Computed properties of K4TlInCl6 (C2/m)

This crystal was built from K2TlCl3 (Immm) by replacing 50% of the Tl by In in an ordered pattern.

How was it computed?
HSE06: hybrid DFT (our DFT code), gave the structure
r2SCAN: meta-GGA DFT (our DFT code), relaxed for itself
r2SCAN+SOC: meta-GGA DFT (our DFT code), relaxed for itself

Computing times, on virtual CPUs of a shared AMD EPYC server
Method | k-points | One run
HSE06 (our DFT code) | 4×4×4 | 72 s on 4 CPUs
r2SCAN (our DFT code) | 4×4×4 | 84 s on 1 CPU
r2SCAN+SOC (our DFT code) | 4×4×4 | 83 s on 2 CPUs
MS0 (VASP) | 4×4×4 | not given
N12-SX (VASP) | 2×2×2 | not given
One run is the wall time to compute the 12-atom cell from scratch, at fixed geometry with those k-points, plus any analysis of its bands, orbitals and charges, which differs between methods. Semilocal runs correct the energies, forces and stresses of N12-SX (VASP) for a coarse k-mesh, and a single run's time leaves them out.

Where are the atoms?
The crystal is monoclinic (C2/m). Its primitive cell in POSCAR format:
K4TlInCl6
1.0
4.5181 6.3845 0
4.5182 -6.3845 0
-2.2591 -3.1923 -6.8023
Cl K In Tl
6 4 1 1
Direct
0.2487 0.7512 0
0.7513 0.2488 0
0.5793 0.7505 0.6571
0.0778 0.2495 0.6571
0.9222 0.7505 0.3429
0.4207 0.2495 0.3429
0.1655 0.5 0.331
0.6656 0 0.3311
0.3344 0 0.6689
0.8345 0.5 0.669
0 0 0
0.5 0.5 0

What does the calculation predict?
Property | Method and value
Band gap (eV) | HSE06 gives 4.27, r2SCAN gives 3.73, r2SCAN+SOC gives 3.41
Formation energy (eV/atom) | HSE06 gives −1.709, r2SCAN gives −1.839, r2SCAN+SOC gives −1.822
Volume per atom (Å³) | HSE06 gives 32.70, r2SCAN gives 31.78, r2SCAN+SOC gives 31.73
Bulk modulus (GPa) | HSE06 gives 18, r2SCAN gives 20
Shear modulus (GPa) | HSE06 gives 8, r2SCAN gives 9

In HSE06 the gap is indirect. Local-orbital LDA in the program CP2K disagrees on the volume per atom, giving 28.85 Å³.

What is known of its stability?
At 0 K, PBEsol in our DFT code finds no imaginary vibration at the zone centre.